Relaxed structures: Na2CrO4

In Na2CrO4, one Na atom in 12 (4-fold site) was replaced by Ca or Cd. All runs used one cell of 42 atoms, in which the atoms and the lattice relaxed.

Ca substituting for Na (4-fold site) in Na2CrO4 (Cmcm), 1 in 12, spin-polarized, relaxed in r2SCAN (doubtful):
{"group": "C2", "cell": {"a": 15.308, "b": 9.148, "c": 9.202, "beta": 118.06}, "sites": [["Ca", "2a", 0, 0.9432, 0], ["Cr", "2a", 0, 0.6118, 0], ["Cr", "2b", 0, 0.3935, 0.5], ["Cr", "4c", 0.1664, 0.0999, 0.3319], ["Cr", "4c", 0.1679, 0.8959, 0.8317], ["Na", "2b", 0, 0.0601, 0.5], ["Na", "4c", 0.0853, 0.2573, 0.9145], ["Na", "4c", 0.0855, 0.7473, 0.4168], ["Na", "4c", 0.1494, 0.4294, 0.3034], ["Na", "4c", 0.1635, 0.5654, 0.828], ["Na", "4c", 0.2498, 0.2472, 0.7461], ["O", "4c", 0.0592, 0.5065, 0.9287], ["O", "4c", 0.0631, 0.4974, 0.4393], ["O", "4c", 0.076, 0.7297, 0.1511], ["O", "4c", 0.0761, 0.2879, 0.6529], ["O", "4c", 0.0835, 0.1893, 0.1664], ["O", "4c", 0.09, 0.793, 0.6781], ["O", "4c", 0.1051, 0.0026, 0.8943], ["O", "4c", 0.106, 0.9968, 0.3984], ["O", "4c", 0.2314, 0.9972, 0.274], ["O", "4c", 0.2321, 0.9966, 0.7708], ["O", "4c", 0.2372, 0.2176, 0.4737], ["O", "4c", 0.242, 0.7886, 0.9837]]}

Ca substituting for Na (4-fold site) in Na2CrO4 (Cmcm), 1 in 12, spin-polarized, relaxed in PBE (doubtful):
{"group": "C2", "cell": {"a": 15.537, "b": 9.348, "c": 9.338, "beta": 117.52}, "sites": [["Ca", "2a", 0, 0.9475, 0], ["Cr", "2a", 0, 0.617, 0], ["Cr", "2b", 0, 0.3949, 0.5], ["Cr", "4c", 0.1659, 0.0966, 0.3322], ["Cr", "4c", 0.168, 0.8962, 0.8332], ["Na", "2b", 0, 0.065, 0.5], ["Na", "4c", 0.0845, 0.7464, 0.4197], ["Na", "4c", 0.0846, 0.2588, 0.9142], ["Na", "4c", 0.1654, 0.4258, 0.3323], ["Na", "4c", 0.1683, 0.5688, 0.834], ["Na", "4c", 0.2482, 0.2468, 0.7465], ["O", "4c", 0.0621, 0.5139, 0.9372], ["O", "4c", 0.0621, 0.4968, 0.4367], ["O", "4c", 0.074, 0.7299, 0.1477], ["O", "4c", 0.0754, 0.2905, 0.6507], ["O", "4c", 0.0846, 0.1864, 0.1691], ["O", "4c", 0.0923, 0.7918, 0.6831], ["O", "4c", 0.1046, 0.0005, 0.8961], ["O", "4c", 0.1055, 0.9944, 0.3986], ["O", "4c", 0.2305, 0.9943, 0.2744], ["O", "4c", 0.231, 0.9975, 0.7713], ["O", "4c", 0.2378, 0.2098, 0.4758], ["O", "4c", 0.2431, 0.7924, 0.9848]]}

Cd substituting for Na (4-fold site) in Na2CrO4 (Cmcm), 1 in 12, spin-polarized, relaxed in r2SCAN (doubtful):
{"group": "C2", "cell": {"a": 15.249, "b": 9.174, "c": 9.156, "beta": 117.6}, "sites": [["Cd", "2a", 0, 0.9243, 0], ["Cr", "2a", 0, 0.6004, 0], ["Cr", "2b", 0, 0.3942, 0.5], ["Cr", "4c", 0.1637, 0.896, 0.8346], ["Cr", "4c", 0.1669, 0.1035, 0.3333], ["Na", "2b", 0, 0.0636, 0.5], ["Na", "4c", 0.0841, 0.2519, 0.9165], ["Na", "4c", 0.0842, 0.7486, 0.4154], ["Na", "4c", 0.1629, 0.5665, 0.8264], ["Na", "4c", 0.1641, 0.4355, 0.3229], ["Na", "4c", 0.2485, 0.7507, 0.2502], ["O", "4c", 0.0629, 0.4978, 0.4376], ["O", "4c", 0.0658, 0.5003, 0.9383], ["O", "4c", 0.0753, 0.7188, 0.1524], ["O", "4c", 0.0762, 0.2891, 0.6525], ["O", "4c", 0.0884, 0.7928, 0.6798], ["O", "4c", 0.0886, 0.2042, 0.1774], ["O", "4c", 0.0984, 0.9971, 0.901], ["O", "4c", 0.1061, 0.9997, 0.3994], ["O", "4c", 0.2251, 0.0029, 0.773], ["O", "4c", 0.2307, 0.0008, 0.2721], ["O", "4c", 0.2407, 0.7899, 0.984], ["O", "4c", 0.2416, 0.2128, 0.4821]]}

Cd substituting for Na (4-fold site) in Na2CrO4 (Cmcm), 1 in 12, spin-polarized, relaxed in PBE (doubtful):
{"group": "C2", "cell": {"a": 15.444, "b": 9.392, "c": 9.311, "beta": 116.86}, "sites": [["Cd", "2a", 0, 0.92, 0], ["Cr", "2a", 0, 0.5994, 0], ["Cr", "2b", 0, 0.3956, 0.5], ["Cr", "4c", 0.1635, 0.8963, 0.8356], ["Cr", "4c", 0.1677, 0.1038, 0.3346], ["Na", "2b", 0, 0.0689, 0.5], ["Na", "4c", 0.0834, 0.7489, 0.4161], ["Na", "4c", 0.0835, 0.2506, 0.9164], ["Na", "4c", 0.1644, 0.5705, 0.83], ["Na", "4c", 0.1691, 0.4321, 0.3318], ["Na", "4c", 0.2495, 0.751, 0.2501], ["O", "4c", 0.0629, 0.4976, 0.4375], ["O", "4c", 0.0645, 0.4999, 0.9382], ["O", "4c", 0.0742, 0.7129, 0.1496], ["O", "4c", 0.0749, 0.292, 0.6501], ["O", "4c", 0.0898, 0.7939, 0.6833], ["O", "4c", 0.0921, 0.2066, 0.1839], ["O", "4c", 0.0976, 0.9952, 0.9022], ["O", "4c", 0.1062, 0.0013, 0.3992], ["O", "4c", 0.2247, 0.0029, 0.7744], ["O", "4c", 0.2307, 0.0019, 0.2724], ["O", "4c", 0.2399, 0.7923, 0.9832], ["O", "4c", 0.2425, 0.2083, 0.4836]]}
